Trigonal Mg3HgZn2Te6 from first principles

The starting structure is that of ZnTe (P6_3mc), with 1/2 of the Zn replaced by Mg and 1/6 of the Zn replaced by Hg in one ordered arrangement.

We optimised the atoms and lattice with plane-wave HSE06 in our DFT code, keeping the symmetry. For comparison we relaxed it with r2SCAN (our DFT code).

Computing times, on virtual CPUs of a shared AMD EPYC server
Method | k-points | One run
HSE06 (our DFT code) | 7×7×1 | 2 min on 4 CPUs
HSE06 (VASP) | 4×4×1 | not given
r2SCAN (our DFT code) | 7×7×1 | 72 s on 1 CPU
rSCAN (VASP) | 7×7×1 | not given
DD-r2SCANH (VASP) | 4×4×1 | not given
One run is the wall time to compute the 12-atom cell from scratch, at fixed geometry with those k-points, plus any analysis of its bands, orbitals and charges, which differs between methods. One run of DD-r2SCANH (VASP) leaves out the run for its permittivity. Semilocal runs correct the energies, forces and stresses of HSE06 (VASP) for a coarse k-mesh, and a single run's time leaves them out.

Spin-orbit coupling is left out of the properties listed below, though the crystal holds Hg and Te. For the thermal conductivity, force constants were fitted to randomly displaced supercells, with k-meshes of their own, for the phonons' Boltzmann equation with three-phonon, four-phonon and isotope scattering. The crystal is perfect, ordered and at its 0 K volume, and conduction and scattering by electrons are left out. With r2SCAN or PBEsol, half of about 90 measured crystals came within a fifth and nine in ten within a factor of 2, not counting the softest and most anharmonic, for which no value is given. A random alloy can conduct several times less than an ordered one, and tens of times less if its masses differ widely.

The crystal is trigonal (P3m1). Its primitive cell in fractional coordinates:
a, b, c = 4.497, 4.497, 22.219 Å; α, β, γ = 90°, 90°, 120°
Mg 0 0 0.1675
Mg 0 0 0.4952
Mg 0.6667 0.3333 0.6651
Zn 0.6667 0.3333 0.0033
Zn 0.6667 0.3333 0.3314
Te 0.6667 0.3333 0.1236
Te 0 0 0.2939
Te 0.6667 0.3333 0.4515
Te 0 0 0.6211
Te 0.6667 0.3333 0.7912
Te 0 0 0.9667
Hg 0 0 0.8396

At 0 K, PBEsol in our DFT code finds a vibration that is very soft or unstable, though r2SCAN finds no imaginary vibration at the zone centre.

Property | HSE06 | r2SCAN
Band gap (eV) | 1.52 | 1.14
Formation energy (eV/atom) | −0.755 | −0.727
Volume per atom (Å³) | 32.43 | 32.31
Mean lattice thermal conductivity at 300 K (W/(m K)) | n/a | 2.99

In HSE06 the gap is direct; the valence edge is mainly Te p; the conduction edge is mainly Te s and Zn s. LDA in the program VASP disagrees on the band gap, giving 0.68 eV. PBEsol in our DFT code disagrees on the band gap, giving 0.68 eV. Local-orbital LDA in the program CP2K has no result, as its relaxation didn't settle in 14 steps.